Relaxed structures: BaCuRuAs2

In BaCuRuAs2, one Ba atom in 5 was replaced by Ca or La. All runs used one cell of 25 atoms, in which the atoms and the lattice relaxed.

Ca substituting for Ba in BaCuRuAs2 (I-4m2), 1 in 5, relaxed in PBE (GPAW):
{"group": "I-4", "cell": {"a": 9.231, "c": 12.475}, "sites": [["As", "4e", 0, 0, 0.3544], ["As", "8g", 0.0974, 0.2979, 0.8577], ["As", "8g", 0.1017, 0.2996, 0.143], ["Ba", "8g", 0.1031, 0.3005, 0.5001], ["Ca", "2a", 0, 0, 0], ["Cu", "2c", 0, 0.5, 0.25], ["Cu", "8g", 0.101, 0.7986, 0.7496], ["Ru", "2d", 0, 0.5, 0.75], ["Ru", "8g", 0.0988, 0.8007, 0.2477]]}

La substituting for Ba in BaCuRuAs2 (I-4m2), 1 in 5, relaxed in PBE (GPAW):
{"group": "I-4", "cell": {"a": 9.22, "c": 12.46}, "sites": [["As", "4e", 0, 0, 0.3528], ["As", "8g", 0.0928, 0.2938, 0.858], ["As", "8g", 0.1022, 0.2956, 0.1409], ["Ba", "8g", 0.0993, 0.2986, 0.5016], ["Cu", "2c", 0, 0.5, 0.25], ["Cu", "8g", 0.1038, 0.7967, 0.7465], ["La", "2a", 0, 0, 0], ["Ru", "2d", 0, 0.5, 0.75], ["Ru", "8g", 0.098, 0.7987, 0.248]]}
